AuNi2VS4 (P-42m)

AuNi2VS4 was derived from AgNi2VS4 (P-42m) by replacing Ag by Au.

Method
We optimised the atoms and lattice with plane-wave r2SCAN in VASP, keeping the symmetry. We then ran N12 (VASP) on the result. For comparison we relaxed it with PBEsol (VASP) and the machine-learned potential PET-OMat-S.

Computing times, on virtual CPUs of a shared Intel Xeon server
Method | k-points | One run
r2SCAN (VASP) | 8×8×7 | not given
r2SCAN (GPAW) | 8×8×7 | 5.2 min on 8 CPUs
PBEsol (VASP) | 8×8×7 | not given
N12 (VASP) | 8×8×7 | not given
HSE06 (VASP) | 6×6×6 | not given
PET-OMat-S | n/a | under 1 s on 1 CPU
PBEsol+DMFT (w2dynamics) | 6×6×6 | not given
One run is the wall time to compute the 8-atom cell from scratch, at fixed geometry with those k-points, plus any analysis of its bands, orbitals and charges, which differs between methods. HSE06 (VASP) takes its exact exchange from every second k-point along each axis. DMFT's k-points and times are for primitive cells, which can have fewer atoms, and one run covers its bands and all the iterations of its loop.

r2SCAN tends to overstate a metal's moments. The formation energy's elemental references include the S8 molecule. N12 is a nonseparable gradient functional of the Minnesota family, fitted to molecules and solids. The density of states is a broadened average over interpolated bands, and can be 20% or more from the value at the Fermi level itself. Bulk AuNi2VS4 was computed with parallel spins. At its relaxed geometry under PBEsol, one antiparallel start ends within 15 meV per magnetic atom, so the true order is left open. That test may not hold for r2SCAN, which finds much larger moments.

Properties
Property | r2SCAN | PBEsol | PET-OMat-S | N12
Formation energy (eV/atom) | −0.601 | −0.541 | −0.534 | n/a
Spin moment per atom (μB) | 0.24 | 0.17 | n/a | 0.17
Volume per atom (Å³) | 20.06 | 19.31 | 20.47 | n/a
Bulk modulus (GPa) | n/a | n/a | 44 | n/a
Density of states at E_F (states/eV per atom) | 0.58 | 0.86 | n/a | 0.89

It has no band gap in r2SCAN, and the states at the Fermi level are mainly Ni d. Dynamical mean-field theory (PBEsol+DMFT in w2dynamics; U = 8.5 eV and J = 0.93 eV on Ni d; U = 4.9 eV and J = 0.64 eV on V d; a static U of 3 eV on S p) describes the paramagnet at 600 K. Such results depend on U and J, and some true Mott insulators stay metals. The paramagnet is a Fermi liquid. It has a mass enhancement of 1.8 and no large unscreened d moment.

Stability
At 0 K, PET-OMat-S finds no imaginary vibration in a supercell of 64 atoms.

Structure
{"space_group": "P-42m (No. 111)", "abc_angstrom": [5.321, 5.321, 5.668], "angles": [90, 90, 90], "sites": [["S", "4n", 0.2489, 0.2489, 0.2918], ["V", "1c", 0, 0, 0.5], ["Ni", "2f", 0, 0.5, 0.5], ["Au", "1a", 0, 0, 0]]}